Cu3ZnO4 (Imm2)

This crystal was built from Mg3ZnO4 (Imm2; itself made from MgO by substitution) by replacing Mg by Cu.

How was it computed?
Structure relaxed by PBE in the program VASP. Relaxed separately: the machine-learned potential MACE-MPA-0.

Computing times, on virtual CPUs of a shared server
Method | k-points | One run
PBE (VASP) | 12×12×12 | 5.8 min on 12 CPUs
MACE-MPA-0 | n/a | under 1 s on 1 CPU
One run is the wall time to compute the 8-atom cell from scratch, at fixed geometry with those k-points, plus any analysis of its bands, orbitals and charges, which differs between methods.

A machine-learned potential finds that this structure, once disturbed, distorts and gains at least 28 meV per atom. The density of states is a broadened average over interpolated bands, and can be 20% or more from the value at the Fermi level itself. PBE often misses the gap of magnetic compounds like this one. Bulk Cu3ZnO4 was computed with parallel spins. At its relaxed geometry under PBE, one antiparallel start ends within 15 meV per magnetic atom, so the true order is left open.

Where are the atoms?
The crystal is orthorhombic (Imm2). Its primitive cell in extended XYZ format, in Å:
8
Lattice="-1.6978 3.2139 -4.1604 1.6978 3.2139 4.1604 1.6978 -3.2139 -4.1604" pbc="T T T"
O 0 2.129 0
O 0 4.191 -1.965
O 0 2.288 -4.16
O 1.698 0.977 -2.195
Cu 1.698 -1.009 -2.049
Cu 0 2.205 -2.112
Cu 0 4.224 0
Zn 1.698 1.063 0

What is known of its stability?
At 0 K, MACE-MPA-0 finds almost no stiffness against one strain.

What does the calculation predict?
Property | Method and value
Formation energy (eV/atom) | PBE gives −0.647, MACE-MPA-0 gives −0.775
Spin moment per atom (μB) | PBE gives 0.12
Volume per atom (Å³) | PBE gives 11.35, MACE-MPA-0 gives 11.22
Density of states at E_F (states/eV per atom) | PBE gives 0.54

It has no band gap in PBE, and the states at the Fermi level are mainly Cu d and O p. r2SCAN+D3(BJ) in the program GPAW has no result, as it didn't converge within the allowed steps.